MgSc2V2Cd (Cmmm)

The starting structure is that of MgZr2 (R-3m), with half of the Mg replaced by Cd and Zr replaced by equal parts of Sc and V in one ordered arrangement.

How was it computed?
PBEsol: plane-wave DFT (Quantum ESPRESSO), gave the structure
PET-OMat-S: machine-learned potential, relaxed for itself

Computing times, on virtual CPUs of a shared server
Method | k-points | One run
PBEsol (Quantum ESPRESSO) | 9×9×9 | 1.8 min on 8 CPUs
PET-OMat-S | n/a | under 1 s on 1 CPU
One run is the wall time to compute the 6-atom cell from scratch, at fixed geometry with those k-points, plus any analysis of its bands, orbitals and charges, which differs between methods.

The density of states is a broadened average over interpolated bands, and can be 20% or more from the value at the Fermi level itself.

Where are the atoms?
The crystal is orthorhombic (Cmmm). Its primitive cell in fractional coordinates:
a, b, c = 3.791, 4.208, 7.245 Å; α, β, γ = 90°, 105.17°, 90°
Mg 0.5 0.5 0
Sc 0.1695 0.5 0.3389
Sc 0.8305 0.5 0.6611
V 0.3108 0 0.6216
V 0.6892 0 0.3784
Cd 0 0 0

What is known of its stability?
At 0 K, PET-OMat-S finds no imaginary vibration in a supercell of 24 atoms. In PBEsol it is unstable against its elements.

What does the calculation predict?
Formation energy (eV/atom): PBEsol gives 0.132, PET-OMat-S gives 0.111
Volume per atom (Å³): PBEsol gives 18.59, PET-OMat-S gives 19.77
Bulk modulus (GPa): PET-OMat-S gives 56
Density of states at E_F (states/eV per atom): PBEsol gives 0.70

It has no band gap in PBEsol.